Relaxed structures: CoCuInBi

Films of CoCuInBi with (110) faces were cut to different thicknesses. Each has the bulk's composition, and bare surfaces. Indices refer to the conventional cell of the ordered crystal (Pmc21). The in-plane lattice was held at the bulk's, and all atoms relaxed.

The (110) surface of CoCuInBi (Pmc21), 6.4 Å film, spin-polarized, relaxed in PBEsol:
16
Lattice="6.4407 0 0 0 6.7771 0 0 0 18.7858" pbc="T T F"
Bi 2.3 3.328 6.57
In 1.351 6.628 6.828
Cu 0.375 2.049 7.948
Co 0.514 4.52 8.066
Bi 4.931 6.532 8.058
Cu 2.68 1.301 8.571
In 4.611 3.306 8.568
Co 2.56 5.247 8.695
Co 5.78 1.281 10.091
In 1.391 3.223 10.217
Cu 5.9 5.227 10.215
Co 3.734 2.008 10.719
Bi 1.711 6.773 10.728
Cu 3.596 4.479 10.838
In 4.571 6.678 11.958
Bi 5.521 3.201 12.216

The (110) surface of CoCuInBi (Pmc21), 9.7 Å film, relaxed in PBEsol:
24
Lattice="6.4407 0 0 0 6.7771 0 0 0 22.0085" pbc="T T F"
Bi 2.218 3.797 6.563
In 1.132 6.662 6.76
Cu 2.899 1.426 7.754
Cu 0.462 2.256 7.885
Co 0.268 4.702 8.182
Bi 5.069 6.718 8.478
In 4.529 3.408 8.609
Co 2.769 5.523 8.621
In 1.536 3.664 10.036
Bi 2.033 0.623 10.22
Co 6.109 1.732 10.159
Cu 6.399 5.786 10.675
Cu 3.179 5.178 11.333
Co 2.889 2.455 11.849
Bi 5.253 3.563 11.789
In 4.756 0.522 11.973
In 1.308 0.779 13.4
Co 5.989 5.441 13.388
Bi 1.849 4.245 13.53
Co 3.488 6.262 13.827
Cu 3.683 1.931 14.124
Cu 6.12 2.761 14.254
In 4.353 4.301 15.249
Bi 5.439 0.39 15.445

The (110) surface of CoCuInBi (Pmc21), 12.9 Å film, relaxed in PBEsol:
32
Lattice="6.4407 0 0 0 6.7771 0 0 0 25.2312" pbc="T T F"
Bi 2.218 3.115 6.511
In 1.131 6.344 6.657
Cu 3.229 0.792 7.523
Co 0.245 4.231 7.807
Cu 0.287 1.805 8.057
Co 2.737 5.091 8.343
In 4.403 2.937 8.804
Bi 5.203 6.123 8.779
Bi 1.995 0.38 9.919
In 1.261 3.548 9.982
Co 5.944 1.42 10.46
Cu 3.437 4.856 10.717
Co 3.273 2.293 11.154
Cu 0 5.951 11.468
Bi 5.352 3.547 12.099
In 4.369 0.355 12.44
In 1.148 1.49 12.791
Bi 2.132 5.074 13.133
Cu 3.221 2.671 13.763
Co 0.053 6.329 14.077
Cu 0.217 3.766 14.514
Co 2.724 0.425 14.771
In 4.481 5.074 15.25
Bi 5.216 1.465 15.313
In 1.183 5.685 16.427
Bi 1.983 2.499 16.453
Co 5.958 3.531 16.889
Cu 3.507 0.04 17.174
Co 3.465 4.391 17.425
Cu 0.009 1.052 17.709
In 4.352 2.278 18.574
Bi 5.438 5.506 18.72

The (110) surface of CoCuInBi (Pmc21), 16.1 Å film, spin-polarized, relaxed in PBEsol:
40
Lattice="6.4407 0 0 0 6.7771 0 0 0 28.454" pbc="T T F"
Bi 2.278 3.214 6.435
In 1.131 6.688 6.488
Cu 3.254 0.965 7.539
Co 0.503 4.547 7.829
Cu 0.32 2.101 8.115
Co 2.625 5.267 8.282
Bi 5.23 6.343 8.698
In 4.378 3.12 8.828
Bi 1.994 0.6 9.921
In 1.243 3.723 10.102
Co 5.923 1.623 10.5
Cu 3.524 5.018 10.63
Co 3.27 2.494 11.237
Cu 6.376 6.041 11.269
Bi 5.364 3.69 12.226
In 4.32 0.433 12.345
In 1.081 1.383 12.891
Bi 2.132 5.025 13.092
Cu 3.253 2.634 13.758
Co 6.207 5.982 13.814
Co 2.987 0.298 14.64
Cu 0.033 3.646 14.696
Bi 5.353 1.255 15.362
In 4.301 4.897 15.563
In 1.1 5.847 16.109
Bi 2.144 2.59 16.228
Cu 3.156 0.238 17.185
Co 0.05 3.786 17.217
Cu 0.304 1.262 17.824
Co 2.702 4.657 17.954
In 4.463 2.557 18.352
Bi 5.214 5.68 18.533
In 1.158 3.16 19.626
Bi 2.01 6.714 19.756
Co 5.845 1.013 20.172
Cu 3.541 4.178 20.339
Co 3.724 1.732 20.625
Cu 0.033 5.315 20.915
Bi 5.498 3.066 22.019
In 4.351 6.369 21.966
